Computed properties of La6PbSn (P4/mmm)

The starting structure is that of La3Sn (Pm-3m), with half of the Sn replaced by Pb in one ordered arrangement.

Quantum ESPRESSO relaxed the cell in PBE, with GBRV 1.5 ultrasoft PBE pseudopotentials, cutoffs of 60 Ry for the orbitals and 480 Ry for the density, and Gaussian smearing of 0.1 eV. A copy was also relaxed with the machine-learned potential PET-MAD-S 1.6.

Computing times, on virtual CPUs of a shared server
Method | k-points | One run
PBE (Quantum ESPRESSO) | 7×7×4 | 8.8 min on 8 CPUs
LAK (VASP) | 7×7×4 | not given
PET-MAD-S 1.6 | n/a | under 1 s on 1 CPU
One run is the wall time to compute the 8-atom cell from scratch, at fixed geometry with those k-points, plus any analysis of its bands, orbitals and charges, which differs between methods.

The density of states is a broadened average over interpolated bands, and can be 20% or more from the value at the Fermi level itself. The k-mesh alone can make changes of about 3% in the density of states, so its trend here is hardly resolved.

The crystal is tetragonal, P4/mmm (No. 123), with a = 5.072 Å, c = 10.162 Å. Its sites are Sn 1b (0, 0, 1/2); La 4i (0, 1/2, 0.2533), 1c (1/2, 1/2, 0), 1d (1/2, 1/2, 1/2); Pb 1a (0, 0, 0).

Method | Formation energy (eV/atom) | Density of states within 0.4 eV of E_F (states/eV per atom)
PBE | −0.431 | 1.24
PET-MAD-S 1.6 | −0.493 | n/a

At 0 K, PBE in the program VASP finds no imaginary vibration at the zone centre, though PET-MAD-S 1.6 finds it unstable, with imaginary vibration at the zone centre (down to 39i cm⁻¹).